Relaxed structures: Au2AgCuIn

Films of Au2AgCuIn with (11-20) faces were cut to different thicknesses. Each has the bulk's composition, and bare surfaces. The in-plane lattice was held at the bulk's, and all atoms relaxed.

Au2AgCuIn (R3m), relaxed in PBEsol:
{"group": "R3m", "cell": {"a": 2.944, "c": 33.784}, "sites": [["Ag", "3a", 0, 0, 0.2043], ["Au", "3a", 0, 0, 0.3998], ["Au", "3a", 0, 0, 0.8029], ["Cu", "3a", 0, 0, 0.598], ["In", "3a", 0, 0, 0.995]]}

The (11-20) surface of Au2AgCuIn (R3m), 4.5 Å film, relaxed in r2SCAN:
15
Lattice="11.4591 0.0312 0 -0.7881 5.0983 0 0 0 15.9695" pbc="T T F"
In -0.367 2.56 6.047
Au 9.136 0.667 6.538
Ag 4.225 1.557 6.621
Au 6.34 3.658 6.595
Cu 1.563 4.257 6.808
In 0.087 0.057 7.985
Au 6.689 1.119 7.985
Cu 1.929 2.02 7.985
Au 8.845 3.182 7.985
Ag 3.894 4.1 7.985
Cu 1.563 4.257 9.161
Ag 4.225 1.557 9.349
Au 9.136 0.667 9.432
Au 6.34 3.658 9.375
In -0.367 2.56 9.923

The (11-20) surface of Au2AgCuIn (R3m), 4.5 Å film, relaxed in PBEsol:
15
Lattice="11.3888 0.0403 0 -0.779 5.0398 0 0 0 15.9695" pbc="T T F"
In -0.341 2.54 6.098
Au 9.06 0.641 6.565
Ag 4.192 1.506 6.632
Au 6.299 3.601 6.61
Cu 1.582 4.303 6.809
In 0.082 0.061 7.985
Au 6.635 1.093 7.985
Cu 1.927 2.029 7.985
Au 8.767 3.126 7.985
Ag 3.884 4.028 7.985
Cu 1.582 4.303 9.161
Ag 4.192 1.506 9.338
Au 9.06 0.641 9.405
Au 6.299 3.601 9.36
In -0.341 2.54 9.872

The (11-20) surface of Au2AgCuIn (R3m), 5.9 Å film, relaxed in r2SCAN:
20
Lattice="11.4591 0.0312 0 -0.7881 5.0983 0 0 0 17.4542" pbc="T T F"
In 0.21 2.85 5.812
Ag 4.105 1.497 6.608
Au 8.914 0.413 6.667
Au 6.393 3.37 6.871
Au 9.217 3.023 7.138
Cu 1.492 4.774 7.179
Au 6.489 0.823 7.774
In 11.298 0.343 7.887
Cu 1.859 2.086 7.851
Ag 3.773 3.922 7.975
Ag 4.167 1.373 9.479
In 10.904 2.892 9.567
Cu 1.465 4.635 9.603
Au 6.095 3.372 9.68
Au 9.611 0.474 10.316
Cu 1.886 2.225 10.275
Au 6.787 0.821 10.583
Au 8.52 2.962 10.788
Ag 3.711 4.046 10.846
In 0.604 0.3 11.642

The (11-20) surface of Au2AgCuIn (R3m), 5.9 Å film, relaxed in PBEsol:
20
Lattice="11.3888 0.0403 0 -0.779 5.0398 0 0 0 17.4542" pbc="T T F"
In -0.236 2.553 6.04
Au 9.042 0.575 6.649
Ag 4.124 1.476 6.699
Au 6.282 3.581 6.789
Cu 1.564 4.402 6.99
Au 8.825 3.08 7.733
Au 6.611 1.07 7.825
In 0.051 0.101 7.876
Cu 1.937 2.014 7.986
Ag 3.849 3.988 7.974
Ag 4.239 1.468 9.48
Cu 1.547 4.533 9.468
In -0.338 2.621 9.578
Au 6.222 3.59 9.629
Au 9.214 0.56 9.722
Cu 1.953 1.882 10.465
Au 6.671 1.062 10.665
Au 8.653 3.095 10.805
Ag 3.735 3.996 10.755
In 0.153 0.033 11.415

The (11-20) surface of Au2AgCuIn (R3m), 7.4 Å film, relaxed in r2SCAN:
25
Lattice="11.4591 0.0312 0 -0.7881 5.0983 0 0 0 18.9389" pbc="T T F"
In 10.87 2.59 5.942
Au 9.031 0.629 6.522
Ag 4.224 1.741 6.679
Au 6.311 3.699 6.7
Cu 1.451 3.771 7.158
In 0.109 0.09 7.569
Au 8.823 3.211 7.949
Au 6.696 1.169 7.95
Ag 3.842 4.209 7.956
Cu 2.092 1.69 8.182
Au 9.315 0.721 9.469
Ag 4.362 1.615 9.469
In -0.14 2.645 9.469
Au 6.334 3.787 9.469
Cu 1.677 4.638 9.469
Cu 2.092 1.69 10.757
Au 6.696 1.169 10.989
Au 8.823 3.211 10.99
Ag 3.842 4.209 10.983
In 0.109 0.09 11.37
Cu 1.451 3.771 11.781
Au 6.311 3.699 12.239
Ag 4.224 1.741 12.26
Au 9.031 0.629 12.417
In 10.87 2.59 12.997

The (11-20) surface of Au2AgCuIn (R3m), 7.4 Å film, relaxed in PBEsol:
25
Lattice="11.3888 0.0403 0 -0.779 5.0398 0 0 0 18.9389" pbc="T T F"
In 10.961 2.622 6.072
Au 8.969 0.66 6.581
Ag 4.153 1.459 6.728
Au 6.275 3.56 6.709
Cu 1.563 4.129 7.051
In 0.088 0.138 7.686
Au 8.759 3.18 7.916
Au 6.627 1.055 7.991
Ag 3.881 3.981 8.018
Cu 2.005 1.922 8.169
Au 9.137 0.698 9.469
Ag 4.273 1.482 9.469
In -0.244 2.666 9.469
Au 6.33 3.597 9.469
Cu 1.653 4.587 9.469
Cu 2.005 1.922 10.77
Au 6.627 1.055 10.948
Ag 3.881 3.981 10.921
Au 8.759 3.18 11.023
In 0.088 0.138 11.253
Cu 1.563 4.129 11.888
Ag 4.153 1.459 12.211
Au 6.275 3.56 12.23
Au 8.969 0.66 12.358
In 10.961 2.622 12.867

The (11-20) surface of Au2AgCuIn (R3m), 8.9 Å film, relaxed in r2SCAN:
30
Lattice="11.4591 0.0312 0 -0.7881 5.0983 0 0 0 20.4237" pbc="T T F"
In 10.946 2.386 5.721
Au 9.029 0.667 6.668
Ag 3.949 2.274 6.74
Au 6.128 4.035 6.929
In -0.551 4.943 7.14
Cu 1.542 3.301 7.342
Au 6.56 1.491 7.819
Au 8.832 3.208 7.81
Ag 3.636 4.774 7.987
Cu 2.163 1.094 8.294
In -0.138 2.317 9.243
Ag 4.261 2.145 9.511
Au 9.434 0.42 9.595
Au 6.446 3.807 9.729
Cu 1.673 4.144 9.683
Au 6.84 1.258 10.695
Cu 2.067 1.595 10.741
Au 9.04 2.969 10.828
Ag 3.867 4.694 10.912
In -0.532 4.866 11.181
Cu 1.769 3.643 12.129
Ag 4.03 2.225 12.437
Au 9.226 0.659 12.614
Au 6.166 4.04 12.605
Cu 1.936 0.751 13.082
In -0.157 2.394 13.283
Au 6.522 1.486 13.495
Ag 3.555 4.823 13.684
Au 8.635 3.216 13.756
In 10.552 4.935 14.703

The (11-20) surface of Au2AgCuIn (R3m), 8.9 Å film, relaxed in PBEsol:
30
Lattice="11.3888 0.0403 0 -0.779 5.0398 0 0 0 20.4237" pbc="T T F"
In 10.889 2.344 5.811
Au 8.974 0.624 6.717
Ag 3.961 2.194 6.757
Au 6.118 3.911 6.897
Cu 1.565 3.253 7.339
In -0.57 4.858 7.283
Au 6.544 1.411 7.912
Au 8.74 3.149 7.926
Ag 3.659 4.683 8.014
Cu 2.183 1.059 8.296
In -0.107 2.307 9.296
Ag 4.234 2.177 9.493
Au 9.271 0.593 9.584
Au 6.31 3.972 9.656
Cu 1.717 4.068 9.683
Cu 2.107 1.548 10.741
Au 6.7 1.452 10.768
Au 8.882 3.113 10.84
Ag 3.844 4.697 10.93
In -0.496 4.827 11.128
Cu 1.794 3.579 12.128
Ag 4.049 2.163 12.409
Au 9.13 0.629 12.497
Au 6.155 3.931 12.512
Cu 1.954 0.733 13.084
In -0.181 2.338 13.14
Au 6.507 1.391 13.526
Au 8.585 3.144 13.706
Ag 3.572 4.713 13.667
In 10.499 4.864 14.613
